Computed properties of Mg3N2O8 (P21/c)

This crystal was built from Mg3P2O8 (P21/c) by replacing P by N.

Structure relaxed by PBE in the program VASP. Also run on that structure: the hybrid PBE0 (VASP) and mBJ (VASP). Relaxed separately: the machine-learned potential SevenNet-0.

Computing times, on virtual CPUs of a shared server
Method | k-points | One run
PBE (VASP) | 5×3×3 | 3.4 min on 2 CPUs
mBJ (VASP) | 5×3×3 | 3 min on 8 CPUs
PBE0 (VASP) | 3×2×2 | 7.3 min on 12 CPUs
SevenNet-0 | n/a | 1 s on 1 CPU
One run is the wall time to compute the 26-atom cell from scratch, at fixed geometry with those k-points, plus any analysis of its bands, orbitals and charges, which differs between methods.

data_Mg3N2O8
_symmetry_space_group_name_H-M 'P21/c'
_symmetry_Int_Tables_number 14
_cell_length_a 4.671
_cell_length_b 8.42
_cell_length_c 8.591
_cell_angle_alpha 90
_cell_angle_beta 122.77
_cell_angle_gamma 90
loop_
_atom_site_label
_atom_site_fract_x
_atom_site_fract_y
_atom_site_fract_z
O1 0.3933 0.0874 0.3609
O2 0.3024 0.3454 0.2615
O3 0.1392 0.6734 0.3372
O4 0.2231 0.1526 0.0643
Mg1 0.5443 0.3512 0.1232
Mg2 0.5 0 0
N1 0.1918 0.1873 0.2126

N has 4 O at 1.37 to 1.41 Å.

At 0 K, PBE finds no imaginary vibration at the zone centre.

Property | Method and value
Band gap (eV) | PBE gives 5.11, PBE0 gives 7.87, mBJ gives 7.71
Formation energy (eV/atom) | PBE gives −1.216, SevenNet-0 gives −1.256
Volume per atom (Å³) | PBE gives 10.93, SevenNet-0 gives 11.10
Bulk modulus (GPa) | PBE gives 70, SevenNet-0 gives 74
Harmonic-mean electron mass (m_e) | PBE gives 0.508, mBJ gives 0.776
Shear modulus (GPa) | PBE gives 42, SevenNet-0 gives 39

In PBE the gap is nearly direct; the valence edge is mainly O p; the conduction edge is mainly O s and Mg s. Local-orbital PBE+D3(BJ) in the program SIESTA has no result, as it relaxes the crystal to another structure.